Relaxed structures: Ti4C3N

Biaxial strain was applied to Ti4C3N in the (0001) plane. Positive strain is tensile. Indices refer to the conventional cell of the ordered crystal (R-3m). On the cubic axes of the simpler crystal in which C and N aren't told apart, (0001) is of the type {111}. The atoms and the rest of the lattice relaxed, so that the only stress is the imposed one.

Ti4C3N (R-3m), -2.4% biaxial strain in the (0001) plane, relaxed in PBEsol (VASP):
{"group": "R-3m", "cell": {"a": 2.951, "c": 29.964}, "sites": [["C", "3b", 0, 0, 0.5], ["C", "6c", 0, 0, 0.251], ["N", "3a", 0, 0, 0], ["Ti", "6c", 0, 0, 0.1252], ["Ti", "6c", 0, 0, 0.3755]]}

Ti4C3N (R-3m), -1.2% biaxial strain in the (0001) plane, relaxed in PBEsol (VASP):
{"group": "R-3m", "cell": {"a": 2.987, "c": 29.767}, "sites": [["C", "3b", 0, 0, 0.5], ["C", "6c", 0, 0, 0.251], ["N", "3a", 0, 0, 0], ["Ti", "6c", 0, 0, 0.1253], ["Ti", "6c", 0, 0, 0.3755]]}

Ti4C3N (R-3m), +1.2% biaxial strain in the (0001) plane, relaxed in PBEsol (VASP):
{"group": "R-3m", "cell": {"a": 3.059, "c": 29.4}, "sites": [["C", "3b", 0, 0, 0.5], ["C", "6c", 0, 0, 0.2511], ["N", "3a", 0, 0, 0], ["Ti", "6c", 0, 0, 0.1253], ["Ti", "6c", 0, 0, 0.3757]]}

Ti4C3N (R-3m), +2.4% biaxial strain in the (0001) plane, relaxed in PBEsol (VASP):
{"group": "R-3m", "cell": {"a": 3.096, "c": 29.225}, "sites": [["C", "3b", 0, 0, 0.5], ["C", "6c", 0, 0, 0.2511], ["N", "3a", 0, 0, 0], ["Ti", "6c", 0, 0, 0.1254], ["Ti", "6c", 0, 0, 0.3757]]}

Ti4C3N (R-3m), +2.4% biaxial strain in the (0001) plane, other dimensions held, relaxed in PBEsol (VASP):
{"group": "R-3m", "cell": {"a": 3.096, "c": 29.579}, "sites": [["C", "3b", 0, 0, 0.5], ["C", "6c", 0, 0, 0.2512], ["N", "3a", 0, 0, 0], ["Ti", "6c", 0, 0, 0.1254], ["Ti", "6c", 0, 0, 0.3758]]}
